Relaxed structures: TiMo3N4

One point defect at a time was put into TiMo3N4: N vacancy (next to 3 Mo and 3 Ti); Mo vacancy (site 2 of 2). The perfect cell has 32 atoms. Its lattice was held, and the atoms relaxed.

TiMo3N4 (P-6m2), relaxed in PBE (Quantum ESPRESSO):
{"group": "P-6m2", "cell": {"a": 2.855, "c": 11.322}, "sites": [["Mo", "1a", 0, 0, 0], ["Mo", "2g", 0, 0, 0.254], ["N", "2h", "1/3", "2/3", 0.1197], ["N", "2i", "2/3", "1/3", 0.377], ["Ti", "1b", 0, 0, 0.5]]}

A neutral N vacancy (next to 3 Mo and 3 Ti) in TiMo3N4 (P-6m2), 32-atom cell, relaxed in PBE (Quantum ESPRESSO):
{"group": "P3m1", "cell": {"a": 5.709, "c": 11.322}, "sites": [["Mo", "1a", 0, 0, 0.0003], ["Mo", "1a", 0, 0, 0.2559], ["Mo", "1a", 0, 0, 0.7476], ["Mo", "3d", 0.0006, 0.5003, 0.9993], ["Mo", "3d", 0.0077, 0.5038, 0.7457], ["Mo", "3d", 0.506, 0.012, 0.2508], ["N", "1b", "1/3", "2/3", 0.6177], ["N", "1c", "2/3", "1/3", 0.1227], ["N", "1c", "2/3", "1/3", 0.8794], ["N", "3d", 0.1662, 0.3324, 0.8794], ["N", "3d", 0.1675, 0.3351, 0.1206], ["N", "3d", 0.3329, 0.1664, 0.3778], ["N", "3d", 0.3332, 0.1666, 0.6234], ["Ti", "1a", 0, 0, 0.5015], ["Ti", "3d", 0.5046, 0.0091, 0.5022]]}

A neutral Mo vacancy (site 2 of 2) in TiMo3N4 (P-6m2), 32-atom cell, relaxed in PBE (Quantum ESPRESSO):
{"group": "P3m1", "cell": {"a": 5.709, "c": 11.322}, "sites": [["Mo", "1a", 0, 0, 0.0065], ["Mo", "1a", 0, 0, 0.7446], ["Mo", "3d", 0.0045, 0.5023, 0.0012], ["Mo", "3d", 0.5001, 0.0001, 0.7456], ["Mo", "3d", 0.5138, 0.0277, 0.2563], ["N", "1b", "1/3", "2/3", 0.3707], ["N", "1b", "1/3", "2/3", 0.6237], ["N", "1c", "2/3", "1/3", 0.1185], ["N", "1c", "2/3", "1/3", 0.882], ["N", "3d", 0.1659, 0.3318, 0.8825], ["N", "3d", 0.1699, 0.3398, 0.1199], ["N", "3d", 0.3302, 0.1651, 0.6217], ["N", "3d", 0.3487, 0.1743, 0.3771], ["Ti", "1a", 0, 0, 0.4929], ["Ti", "3d", 0.0008, 0.5004, 0.498]]}
